Relaxed structures: Fe3O4

Shear strain was applied to Fe3O4 between [110] and [001]. The strain is the decrease of the right angle between them, in hundredths of a radian. Only the atoms relaxed in the strained cells.

Fe3O4 (Fd-3m), +1.5% shear strain between [110] and [001], spin-polarized, relaxed in r2SCAN (VASP) (doubtful: the cells may differ in a second way, such as a distortion that only some of them made, so their differences needn't come from the stated change):
{"group": "C2/m", "cell": {"a": 10.158, "b": 5.907, "c": 5.907, "beta": 124.69}, "sites": [["Fe", "2b", 0, 0.5, 0], ["Fe", "2d", 0, 0.5, 0.5], ["Fe", "4e", 0.25, 0.25, 0], ["Fe", "4i", 0.1253, 0, 0.3759], ["O", "4i", 0.2431, 0.5, 0.7565], ["O", "4i", 0.2452, 0.5, 0.2381], ["O", "8j", 0.0042, 0.2586, 0.7554]]}

Fe3O4 (Fd-3m), +1.5% shear strain between [110] and [001], spin-polarized, relaxed in PBEsol (VASP):
{"group": "C2/m", "cell": {"a": 10.053, "b": 5.845, "c": 5.846, "beta": 124.69}, "sites": [["Fe", "2b", 0, 0.5, 0], ["Fe", "2d", 0, 0.5, 0.5], ["Fe", "4e", 0.25, 0.25, 0], ["Fe", "4i", 0.125, 0, 0.3772], ["O", "4i", 0.2453, 0.5, 0.7547], ["O", "4i", 0.2455, 0.5, 0.2366], ["O", "8j", 0.0045, 0.2591, 0.7545]]}

Fe3O4 (Fd-3m), +3% shear strain between [110] and [001], spin-polarized, relaxed in r2SCAN (VASP) (doubtful: the cells may differ in a second way, such as a distortion that only some of them made, so their differences needn't come from the stated change):
{"group": "C2/m", "cell": {"a": 10.086, "b": 5.907, "c": 5.907, "beta": 124.11}, "sites": [["Fe", "2b", 0, 0.5, 0], ["Fe", "2d", 0, 0.5, 0.5], ["Fe", "4e", 0.25, 0.25, 0], ["Fe", "4i", 0.1254, 0, 0.378], ["O", "4i", 0.2432, 0.5, 0.7569], ["O", "4i", 0.2455, 0.5, 0.2384], ["O", "8j", 0.0042, 0.2586, 0.7552]]}

Fe3O4 (Fd-3m), +3% shear strain between [110] and [001], spin-polarized, relaxed in PBEsol (VASP):
{"group": "C2/m", "cell": {"a": 9.981, "b": 5.845, "c": 5.846, "beta": 124.11}, "sites": [["Fe", "2b", 0, 0.5, 0], ["Fe", "2d", 0, 0.5, 0.5], ["Fe", "4e", 0.25, 0.25, 0], ["Fe", "4i", 0.1249, 0, 0.3792], ["O", "4i", 0.2452, 0.5, 0.7548], ["O", "4i", 0.2457, 0.5, 0.2371], ["O", "8j", 0.0046, 0.2591, 0.7546]]}

Fe3O4 (Fd-3m), +4.5% shear strain between [110] and [001], spin-polarized, relaxed in r2SCAN (VASP) (doubtful: the cells may differ in a second way, such as a distortion that only some of them made, so their differences needn't come from the stated change):
{"group": "C2/m", "cell": {"a": 10.014, "b": 5.907, "c": 5.908, "beta": 123.54}, "sites": [["Fe", "2b", 0, 0.5, 0], ["Fe", "2d", 0, 0.5, 0.5], ["Fe", "4e", 0.25, 0.25, 0], ["Fe", "4i", 0.1254, 0, 0.38], ["O", "4i", 0.2433, 0.5, 0.7573], ["O", "4i", 0.2458, 0.5, 0.2388], ["O", "8j", 0.0042, 0.2587, 0.7551]]}

Fe3O4 (Fd-3m), +4.5% shear strain between [110] and [001], spin-polarized, relaxed in PBEsol (VASP):
{"group": "C2/m", "cell": {"a": 9.91, "b": 5.845, "c": 5.847, "beta": 123.54}, "sites": [["Fe", "2b", 0, 0.5, 0], ["Fe", "2d", 0, 0.5, 0.5], ["Fe", "4e", 0.25, 0.25, 0], ["Fe", "4i", 0.1249, 0, 0.3812], ["O", "4i", 0.2451, 0.5, 0.755], ["O", "4i", 0.2459, 0.5, 0.2375], ["O", "8j", 0.0046, 0.2591, 0.7546]]}
